Ge8Si7C (Cm)

The starting structure is that of Si (Fd-3m), with 1/2 of the Si replaced by Ge and 1/16 of the Si replaced by C in one ordered arrangement.

Structure relaxed by LDA in the program GPAW. Relaxed separately: the machine-learned potential PET-OMat-S.

Computing times, on virtual CPUs of a shared server
Method | k-points | One run
LDA (GPAW) | 8×8×2 | 2.8 min on 8 CPUs
r2SCAN (VASP) | 8×8×2 | not given
PET-OMat-S | n/a | under 1 s on 1 CPU
One run is the wall time to compute the 16-atom cell from scratch, at fixed geometry with those k-points, plus any analysis of its bands, orbitals and charges, which differs between methods.

The density of states is a broadened average over interpolated bands, and can be 20% or more from the value at the Fermi level itself. The formation energy's elemental references include diamond-cubic C. The k-mesh alone can make changes of about 3% in the density of states, so its trend here is hardly resolved.

The crystal is monoclinic (Cm). Its primitive cell in POSCAR format:
Ge8Si7C
1.0
1.1131 -1.9026 6.1936
1.1131 1.9026 6.1936
-13.2083 0 0
C Si Ge
1 7 8
Direct
0.3767 0.3767 0.5678
0.2219 0.2219 0.5362
0.6391 0.6391 0.4552
0.9226 0.9226 0.6326
0.4301 0.4301 0.8953
0.8709 0.8709 0.7974
0.6162 0.6162 0.9317
0.3727 0.3727 0.0563
0.6865 0.6865 0.291
0.1259 0.1259 0.189
0.4432 0.4432 0.4378
0.8809 0.8809 0.3289
0.679 0.679 0.7751
0.1177 0.1177 0.6713
0.1833 0.1833 0.0261
0.9333 0.9333 0.1583

At 0 K, PET-OMat-S finds no imaginary vibration in a supercell of 64 atoms. In LDA it is unstable against its elements.

Property | Method and value
Formation energy (eV/atom) | LDA gives 0.128, PET-OMat-S gives 0.129
Volume per atom (Å³) | LDA gives 19.46, PET-OMat-S gives 20.38
Bulk modulus (GPa) | PET-OMat-S gives 77
Density of states within 0.4 eV of E_F (states/eV per atom) | LDA gives 0.08

It has no band gap in LDA, and the states at the Fermi level are mainly Ge p and Si p.